Relaxed structures: ZrTiF6

In ZrTiF6, a fraction x of the F atoms was replaced by Cl. Every composition used one cell of 8 atoms with 6 of these sites, and the atoms and the lattice relaxed.

ZrTiF6 (Fm-3m), spin-polarized, not the ground state, relaxed in r2SCAN:
{"group": "Fm-3m", "cell": {"a": 8.176}, "sites": [["F", "24e", 0, 0, 0.2492], ["Ti", "4b", 0, 0, 0.5], ["Zr", "4a", 0, 0, 0]]}

ZrTiF6 (Fm-3m), spin-polarized, not the ground state, relaxed in PBEsol:
{"group": "Fm-3m", "cell": {"a": 8.127}, "sites": [["F", "24e", 0, 0, 0.2511], ["Ti", "4b", 0, 0, 0.5], ["Zr", "4a", 0, 0, 0]]}

ZrTiClF5 (I4mm), spin-polarized, not the ground state, relaxed in PBEsol:
{"group": "I4mm", "cell": {"a": 5.719, "c": 9.014}, "sites": [["Cl", "2a", 0, 0, 0.748], ["F", "2a", 0, 0, 0.2483], ["F", "8c", 0.249, 0.249, 0.5001], ["Ti", "2a", 0, 0, 0.4828], ["Zr", "2a", 0, 0, 0.0202]]}

ZrTiClF5 (I4mm), spin-polarized, not the ground state, relaxed in HSE06:
{"group": "I4mm", "cell": {"a": 5.79, "c": 9.252}, "sites": [["Cl", "2a", 0, 0, 0.7529], ["F", "2a", 0, 0, 0.2358], ["F", "8c", 0.2449, 0.2449, 0.002], ["Ti", "2a", 0, 0, 0.4836], ["Zr", "2a", 0, 0, 0.0199]]}

ZrTiCl4F2 (I4/mmm), spin-polarized, unstable to distortion according to a learned potential, relaxed in PBEsol:
{"group": "I4/mmm", "cell": {"a": 6.913, "c": 8.061}, "sites": [["Cl", "8h", 0.2481, 0.2481, 0.5], ["F", "4e", 0, 0, 0.2532], ["Ti", "2b", 0, 0, 0.5], ["Zr", "2a", 0, 0, 0]]}

ZrTiCl5F (I4mm), spin-polarized, not the ground state, unstable to distortion according to a learned potential, relaxed in PBEsol:
{"group": "I4mm", "cell": {"a": 6.908, "c": 8.912}, "sites": [["Cl", "2a", 0, 0, 0.7464], ["Cl", "8c", 0.2481, 0.2481, 0.5005], ["F", "2a", 0, 0, 0.2516], ["Ti", "2a", 0, 0, 0.4806], ["Zr", "2a", 0, 0, 0.0194]]}

ZrTiCl6 (Fm-3m), spin-polarized, not the ground state, unstable to distortion according to a learned potential, relaxed in r2SCAN:
{"group": "Fm-3m", "cell": {"a": 9.893}, "sites": [["Cl", "24e", 0, 0, 0.2503], ["Ti", "4b", 0, 0, 0.5], ["Zr", "4a", 0, 0, 0]]}

ZrTiCl6 (Fm-3m), spin-polarized, not the ground state, unstable to distortion according to a learned potential, relaxed in PBEsol:
{"group": "Fm-3m", "cell": {"a": 9.738}, "sites": [["Cl", "24e", 0, 0, 0.2529], ["Ti", "4b", 0, 0, 0.5], ["Zr", "4a", 0, 0, 0]]}
